Relaxed structures: MgHfN2

In MgHfN2, one Mg atom in 8 was replaced by Zn or Au. All runs used one cell of 32 atoms, in which the atoms and the lattice relaxed.

Zn substituting for Mg in MgHfN2 (I41/amd), 1 in 8, relaxed in r2SCAN (VASP):
{"group": "I-42m", "cell": {"a": 6.224, "c": 18.293}, "sites": [["Hf", "4c", 0, 0.5, 0], ["Hf", "4e", 0, 0, 0.2506], ["Hf", "8i", 0.2491, 0.2491, 0.125], ["Mg", "2b", 0, 0, 0.5], ["Mg", "4d", 0, 0.5, 0.25], ["Mg", "8i", 0.2499, 0.2499, 0.3752], ["N", "4e", 0, 0, 0.1318], ["N", "4e", 0, 0, 0.3698], ["N", "8h", 0, 0.5, 0.1194], ["N", "8i", 0.2478, 0.2478, 0.5052], ["N", "8i", 0.25, 0.25, 0.7445], ["Zn", "2a", 0, 0, 0]]}

Zn substituting for Mg in MgHfN2 (I41/amd), 1 in 8, relaxed in PBEsol (VASP):
{"group": "I-42m", "cell": {"a": 6.214, "c": 18.212}, "sites": [["Hf", "4c", 0, 0.5, 0], ["Hf", "4e", 0, 0, 0.2507], ["Hf", "8i", 0.249, 0.249, 0.1249], ["Mg", "2b", 0, 0, 0.5], ["Mg", "4d", 0, 0.5, 0.25], ["Mg", "8i", 0.25, 0.25, 0.3753], ["N", "4e", 0, 0, 0.1316], ["N", "4e", 0, 0, 0.37], ["N", "8h", 0, 0.5, 0.1195], ["N", "8i", 0.2479, 0.2479, 0.505], ["N", "8i", 0.25, 0.25, 0.7446], ["Zn", "2a", 0, 0, 0]]}

Au substituting for Mg in MgHfN2 (I41/amd), 1 in 8, spin-polarized, relaxed in r2SCAN (VASP):
{"group": "I-42m", "cell": {"a": 6.213, "c": 18.758}, "sites": [["Au", "2a", 0, 0, 0], ["Hf", "4c", 0, 0.5, 0], ["Hf", "4e", 0, 0, 0.2521], ["Hf", "8i", 0.2467, 0.2467, 0.1261], ["Mg", "2b", 0, 0, 0.5], ["Mg", "4d", 0, 0.5, 0.25], ["Mg", "8i", 0.2492, 0.2492, 0.3736], ["N", "4e", 0, 0, 0.1399], ["N", "4e", 0, 0, 0.3694], ["N", "8h", 0, 0.5, 0.1177], ["N", "8i", 0.2409, 0.2409, 0.5065], ["N", "8i", 0.2496, 0.2496, 0.7433]]}

Au substituting for Mg in MgHfN2 (I41/amd), 1 in 8, spin-polarized, relaxed in PBEsol (VASP):
{"group": "I-42m", "cell": {"a": 6.202, "c": 18.642}, "sites": [["Au", "2a", 0, 0, 0], ["Hf", "4c", 0, 0.5, 0], ["Hf", "4e", 0, 0, 0.2524], ["Hf", "8i", 0.2462, 0.2462, 0.126], ["Mg", "2b", 0, 0, 0.5], ["Mg", "4d", 0, 0.5, 0.25], ["Mg", "8i", 0.2492, 0.2492, 0.3741], ["N", "4e", 0, 0, 0.1395], ["N", "4e", 0, 0, 0.3697], ["N", "8h", 0, 0.5, 0.1178], ["N", "8i", 0.2414, 0.2414, 0.5057], ["N", "8i", 0.2496, 0.2496, 0.7434]]}
